Orthorhombic UNi3Pt2 from first principles

UNi3Pt2 was built from UPt5 (F-43m) by replacing 60% of the Pt by Ni in an ordered pattern.

How was it computed?
Structure relaxed by PBEsol in the program VASP. Also run on that structure: the hybrid HSE06 (our DFT code).

Computing times, on virtual CPUs of a shared AMD EPYC server
Method | k-points | One run
PBEsol (VASP) | 8×8×8 | not given
r2SCAN-L (VASP) | 8×8×8 | not given
r2SCAN (our DFT code) | 8×8×8 | 96 s on 1 CPU
HISS (our DFT code) | 8×8×8 | 8.2 min on 16 CPUs
HSE06 (our DFT code) | 8×8×8 | 2.3 min on 16 CPUs
One run is the wall time to compute the 6-atom cell from scratch, at fixed geometry with those k-points, plus any analysis of its bands, orbitals and charges, which differs between methods.

The properties listed below are for a state with no moment on Ni. Spin-orbit coupling is left out of the properties listed below, though it is strong in a 5f shell. Spin-orbit coupling splits 5f bands by about 1 eV, so the gaps, masses and densities of states of a method without it are rough. PBEsol: Without a Hubbard U, the 5f levels lie too near the Fermi level, and PBEsol's volumes for magnetic 5f compounds are typically 4 to 5% below the measured ones. HSE06: A partly filled 5f shell can settle in one of several states, which need not be the lowest, nor the same in every cell. HSE06 tends to make a metal's bands too wide and its moments too large, so a GGA is often nearer to measurement. The density of states is a broadened average over interpolated bands, and can be 20% or more from the value at the Fermi level itself.

Where are the atoms?
{"space_group": "Imm2 (No. 44)", "abc_angstrom": [4.83, 5.19, 6.931], "angles": [90, 90, 90], "sites": [["Ni", "2b", 0, 0.5, 0.2446], ["Pt", "4d", 0, 0.2483, 0.625], ["Ni", "4c", 0.25, 0, 0.3775], ["U", "2a", 0, 0, 0.0006]]}

What does the calculation predict?
Property | Method and value
Formation energy (eV/atom) | PBEsol gives −0.362
Volume per atom (Å³) | PBEsol gives 14.48
Density of states within 0.4 eV of E_F (states/eV per atom) | PBEsol gives 1.29, HSE06 gives 0.67

It has no band gap in PBEsol, and the states at the Fermi level are mainly U f and Ni d. It has none in HISS or HSE06 either. rVV10 in our DFT code disagrees on the density of states within 0.4 eV of E_F, giving 1.65 states/eV per atom.

What is known of its stability?
At 0 K, r2SCAN in our DFT code finds no imaginary vibration at the zone centre, though the machine-learned potential MACE-MPA-0 finds a vibration that is very soft or unstable.